Computed properties of Sn3Zr3C4Ge2 (P3m1)

Sn3Zr3C4Ge2 was modelled from Sn3Si3C4Ge2 (P3m1; itself made from SiC by substitution) by replacing Si by Zr.

Method
Structure relaxed by rev-vdW-DF2 in the program VASP.

Computing times, on virtual CPUs of a shared server
Method | k-points | One run
rev-vdW-DF2 (VASP) | 11×11×2 | 2.8 min on 8 CPUs
r2SCAN+rVV10 (VASP) | 11×11×2 | 13 min on 4 CPUs
One run is the wall time to compute the 12-atom cell from scratch, at fixed geometry with those k-points, plus any analysis of its bands, orbitals and charges, which differs between methods.

An atom moved by 0.9 Å as the cell relaxed, so its bonds may not be those that it was built with. The cell's proportions changed by 30% as it relaxed. A machine-learned potential finds that this structure, once disturbed, distorts and gains at least 52 meV per atom. The density of states is a broadened average over interpolated bands, and can be 20% or more from the value at the Fermi level itself. The formation energy's elemental references include diamond-cubic C.

Structure
data_Sn3Zr3C4Ge2
_symmetry_space_group_name_H-M 'P3m1'
_symmetry_Int_Tables_number 156
_cell_length_a 3.676
_cell_length_b 3.676
_cell_length_c 20.016
_cell_angle_alpha 90
_cell_angle_beta 90
_cell_angle_gamma 120
loop_
_atom_site_label
_atom_site_fract_x
_atom_site_fract_y
_atom_site_fract_z
C1 0 0 0.3543
C2 0.3333 0.6667 0.7056
C3 0.6667 0.3333 0.2076
C4 0.3333 0.6667 0.0633
Zr1 0.6667 0.3333 0.6779
Zr2 0.3333 0.6667 0.173
Zr3 0 0 0.0331
Ge1 0 0 0.8959
Ge2 0.6667 0.3333 0.5401
Sn1 0.3333 0.6667 0.8151
Sn2 0.6667 0.3333 0.3168
Sn3 0 0 0.4636

Properties
Method | Formation energy (eV/atom) | Volume per atom (Å³) | Density of states within 0.4 eV of E_F (states/eV per atom)
rev-vdW-DF2 | 0.201 | 19.52 | 0.35

It has no band gap in rev-vdW-DF2, and the states at the Fermi level are mainly Zr d and Ge p.

Stability
In rev-vdW-DF2 it is unstable against its elements.